Relaxed structures: Hf2CN

Films of Hf2CN with (10-10) faces were cut to different thicknesses. Each has the bulk's composition, and bare surfaces. Indices refer to the conventional cell of the ordered crystal (R-3m). On the cubic axes of the simpler crystal in which C and N aren't told apart, (10-10) is of the type {211}. The in-plane lattice was held at the bulk's, and all atoms relaxed.

Hf2CN (R-3m), relaxed in LDA (Quantum ESPRESSO):
{"group": "R-3m", "cell": {"a": 3.189, "c": 15.609}, "sites": [["C", "3a", 0, 0, 0], ["Hf", "6c", 0, 0, 0.2508], ["N", "3b", 0, 0, 0.5]]}

The (10-10) surface of Hf2CN (R-3m), 3.7 Å film, relaxed in LDA (Quantum ESPRESSO):
16
Lattice="3.1886 0 0 0 15.6087 0 0 0 15.7718" pbc="T T F"
Hf 1.594 9.24 6.039
Hf 0 5.782 6.71
C 1.594 4.414 6.946
N 1.594 13.402 6.887
N 1.594 7.528 7.016
C 0 10.048 7.127
Hf 1.594 2.333 7.338
Hf 0 14.276 7.753
Hf 1.594 11.738 8.019
Hf 0 8.073 8.434
C 1.594 0.358 8.645
N 0 2.878 8.756
C 0 5.992 8.825
N 0 12.613 8.884
Hf 1.594 4.624 9.062
Hf 0 1.166 9.733

The (10-10) surface of Hf2CN (R-3m), 4.6 Å film, relaxed in LDA (Quantum ESPRESSO):
20
Lattice="3.1886 0 0 0 15.6087 0 0 0 16.6957" pbc="T T F"
N 1.594 13.581 6.039
Hf 1.594 8.734 6.607
Hf 0 14.583 6.872
C 0 10.15 6.954
Hf 1.594 11.85 7.145
Hf 1.594 2.22 7.2
C 1.594 4.417 7.255
Hf 0 5.742 7.502
N 0 13.035 8.19
C 1.594 0 8.348
N 1.594 7.804 8.348
N 0 2.574 8.506
Hf 0 9.867 9.194
C 1.594 11.191 9.441
Hf 1.594 13.389 9.495
Hf 1.594 3.759 9.551
C 0 5.458 9.741
Hf 0 1.025 9.824
Hf 1.594 6.874 10.089
N 1.594 2.028 10.656

The (10-10) surface of Hf2CN (R-3m), 5.5 Å film, relaxed in LDA (Quantum ESPRESSO):
24
Lattice="3.1886 0 0 0 15.6087 0 0 0 17.6196" pbc="T T F"
Hf 1.594 1.35 6.733
C 1.594 5.332 6.704
N 1.594 13.109 6.705
Hf 1.594 8.965 6.781
Hf 0 14.192 7.321
C 0 10.205 7.424
N 0 2.498 7.47
Hf 0 6.417 7.458
Hf 1.594 11.691 8.127
Hf 1.594 3.933 8.218
C 1.594 0.018 8.312
N 1.594 7.838 8.5
N 0 12.974 9.119
C 0 5.185 9.308
Hf 0 1.27 9.402
Hf 0 9.121 9.493
N 1.594 2.705 10.149
C 1.594 10.607 10.195
Hf 1.594 14.395 10.161
Hf 1.594 6.62 10.299
Hf 0 11.847 10.839
Hf 0 3.853 10.887
N 0 7.703 10.914
C 0 15.479 10.916
